Relaxed structures: Ga7As6Sb

Biaxial strain was applied to Ga7As6Sb in the (001) plane. Positive strain is tensile. The atoms and the rest of the lattice relaxed, so that the only stress is the imposed one.

Ga7As6Sb (I-4m2), -1.6% biaxial strain in the (001) plane, relaxed in PBEsol (VASP):
{"group": "I-4m2", "cell": {"a": 3.991, "c": 40.533}, "sites": [["As", "4f", 0, 0.5, 0.1049], ["As", "4f", 0, 0.5, 0.535], ["As", "4f", 0, 0.5, 0.6749], ["Ga", "2a", 0, 0, 0], ["Ga", "4e", 0, 0, 0.1399], ["Ga", "4e", 0, 0, 0.2902], ["Ga", "4e", 0, 0, 0.4301], ["Sb", "2c", 0, 0.5, 0.25]]}

Ga7As6Sb (I-4m2), -0.8% biaxial strain in the (001) plane, relaxed in PBEsol (VASP):
{"group": "I-4m2", "cell": {"a": 4.024, "c": 40.247}, "sites": [["As", "4f", 0, 0.5, 0.1049], ["As", "4f", 0, 0.5, 0.5349], ["As", "4f", 0, 0.5, 0.6748], ["Ga", "2a", 0, 0, 0], ["Ga", "4e", 0, 0, 0.1398], ["Ga", "4e", 0, 0, 0.2902], ["Ga", "4e", 0, 0, 0.4301], ["Sb", "2c", 0, 0.5, 0.25]]}

Ga7As6Sb (I-4m2), +0.8% biaxial strain in the (001) plane, relaxed in PBEsol (VASP):
{"group": "I-4m2", "cell": {"a": 4.089, "c": 39.665}, "sites": [["As", "4f", 0, 0.5, 0.1048], ["As", "4f", 0, 0.5, 0.5349], ["As", "4f", 0, 0.5, 0.6747], ["Ga", "2a", 0, 0, 0], ["Ga", "4e", 0, 0, 0.1397], ["Ga", "4e", 0, 0, 0.2903], ["Ga", "4e", 0, 0, 0.4302], ["Sb", "2c", 0, 0.5, 0.25]]}

Ga7As6Sb (I-4m2), +1.6% biaxial strain in the (001) plane, relaxed in PBEsol (VASP):
{"group": "I-4m2", "cell": {"a": 4.121, "c": 39.37}, "sites": [["As", "4f", 0, 0.5, 0.1048], ["As", "4f", 0, 0.5, 0.5349], ["As", "4f", 0, 0.5, 0.6747], ["Ga", "2a", 0, 0, 0], ["Ga", "4e", 0, 0, 0.1397], ["Ga", "4e", 0, 0, 0.2903], ["Ga", "4e", 0, 0, 0.4302], ["Sb", "2c", 0, 0.5, 0.25]]}

Ga7As6Sb (I-4m2), +1.6% biaxial strain in the (001) plane, other dimensions held, relaxed in PBEsol (VASP):
{"group": "I-4m2", "cell": {"a": 4.121, "c": 39.959}, "sites": [["As", "4f", 0, 0.5, 0.1048], ["As", "4f", 0, 0.5, 0.5349], ["As", "4f", 0, 0.5, 0.6748], ["Ga", "2a", 0, 0, 0], ["Ga", "4e", 0, 0, 0.1397], ["Ga", "4e", 0, 0, 0.2902], ["Ga", "4e", 0, 0, 0.4301], ["Sb", "2c", 0, 0.5, 0.25]]}
